Computed properties of WV3S4Se2Te2 (P3m1)

WV3S4Se2Te2 was built from WMo3S4Se2Te2 (P3m1) by rearranging the Se and Te atoms into a pattern of space group P3m1, then replacing Mo by V.

Method
Structure relaxed by r2SCAN+D3(BJ) in the program VASP. Relaxed separately: rev-vdW-DF2 (VASP).

Computing times, on virtual CPUs of a shared Intel Xeon server
Method | k-points | One run
r2SCAN+D3(BJ) (VASP) | 12×12×1 | not given
rev-vdW-DF2 (VASP) | 12×12×1 | not given
PBEsol+DMFT (w2dynamics) | 12×12×1 | 35 min on 16 CPUs
One run is the wall time to compute the 24-atom cell from scratch, at fixed geometry with those k-points, plus any analysis of its bands, orbitals and charges, which differs between methods. DMFT's k-points and times are for primitive cells, which can have fewer atoms, and one run covers its bands and all the iterations of its loop.

r2SCAN+D3(BJ) tends to overstate a metal's moments. The formation energy's elemental references include the S8 molecule. The density of states is a broadened average over interpolated bands, and can be 20% or more from the value at the Fermi level itself. The spins were started parallel, and another order may lie lower.

Structure
The crystal is trigonal (P3m1). Its primitive cell in extended XYZ format, in Å:
24
Lattice="3.3005 0 0 -1.6503 2.8583 0 0 0 51.0951" pbc="T T T"
S 0 1.906 1.433
S 0 1.906 26.966
S 0 1.906 11.233
S 0 1.906 36.795
S 0 1.906 14.122
S 0 1.906 39.685
S 0 1.906 23.927
S 0 1.906 49.491
Se 0 0 4.56
Se 0 0 30.108
Se 0 0 17.187
Se 0 0 46.363
Te 0 0 7.984
Te 0 0 33.531
Te 0 0 42.94
Te 0 0 20.596
V 0 0 12.681
V 0 0 38.241
V 0 1.906 6.097
V 0 1.906 31.646
V 0 1.906 18.718
V 0 1.906 44.826
W 0 0 51.009
W 0 0 25.447

Properties
Property | r2SCAN+D3(BJ) | rev-vdW-DF2
Formation energy (eV/atom) | −0.777 | −0.714
Spin moment per atom (μB) | 0.26 | 0.21
Volume per atom (Å³) | 20.08 | 19.72
Density of states within 0.4 eV of E_F (states/eV per atom) | 0.27 | 0.53

It has no band gap in r2SCAN+D3(BJ), and the states at the Fermi level are mainly V d. Dynamical mean-field theory (PBEsol+DMFT in w2dynamics; U = 4.9 eV and J = 0.64 eV on V d; a static U of 3 eV on S p and 3 eV on Se p and 2 eV on Te p) describes the paramagnet at 600 K. Such results depend on U and J, and some true Mott insulators stay metals. The paramagnet is a metal whose quasiparticles are damped, so its mass enhancement is rough. It has a mass enhancement of 1.6 and unscreened d moments of up to 0.7 μB.